Relaxed structures: MnAsSe

Films of MnAsSe with (001) faces were cut to different thicknesses. Each has the bulk's composition, and bare surfaces. Indices refer to the conventional cell of the ordered crystal (P21/c). The in-plane lattice was held at the bulk's, and all atoms relaxed.

The (001) surface of MnAsSe (P21/c), 5.3 Å film, spin-polarized, relaxed in PBEsol:
12
Lattice="5.9517 0 0 0 5.9971 0 0 0 16.7684" pbc="T T F"
Se 2.653 3.325 6.545
As 1.523 0.424 6.887
Se 5.598 4.591 6.876
As 4.263 1.624 7.422
Mn 0.624 2.486 7.579
Mn 3.479 5.338 7.661
Mn 2.472 1.142 9.107
Mn 5.328 3.994 9.19
As 1.689 4.856 9.346
As 4.429 0.059 9.881
Se 0.354 1.889 9.893
Se 3.298 3.155 10.223

The (001) surface of MnAsSe (P21/c), 8.0 Å film, spin-polarized, relaxed in PBEsol:
18
Lattice="5.9517 0 0 0 5.9971 0 0 0 19.4367" pbc="T T F"
Se 2.229 3.372 6.487
As 0.941 0.423 6.641
Mn 0.096 2.547 7.282
Mn 2.912 5.504 7.258
As 3.78 1.64 7.475
Se 5.182 4.7 7.456
As 2.032 4.954 9.266
Se 0.816 1.884 9.368
Mn 2.962 1.067 9.723
Mn 5.938 4.034 9.714
Se 3.791 3.217 10.069
As 5.008 0.148 10.171
Se 2.207 0.401 11.98
As 0.804 3.461 11.962
Mn 3.072 2.554 12.155
Mn 5.888 5.595 12.178
As 3.917 4.678 12.796
Se 5.205 1.729 12.95

The (001) surface of MnAsSe (P21/c), 10.7 Å film, spin-polarized, relaxed in PBEsol:
24
Lattice="5.9517 0 0 0 5.9971 0 0 0 22.1051" pbc="T T F"
Se 2.246 3.464 6.543
As 0.967 0.519 6.673
Mn 0.106 2.643 7.328
Mn 2.931 5.602 7.321
As 3.792 1.731 7.546
Se 5.204 4.801 7.512
As 2.052 5.011 9.291
Se 0.82 1.957 9.386
Mn 2.984 1.163 9.802
Mn 5.932 4.138 9.778
As 5.05 0.225 10.241
Se 3.765 3.303 10.194
Se 2.187 0.42 11.911
As 0.902 3.498 11.864
Mn 2.967 2.559 12.303
Mn 0.019 5.582 12.327
Se 5.132 1.766 12.719
As 3.9 4.709 12.814
As 2.159 1.991 14.559
Se 0.748 4.919 14.594
Mn 5.845 1.079 14.777
Mn 3.021 4.118 14.785
As 4.985 3.204 15.432
Se 3.706 0.258 15.562
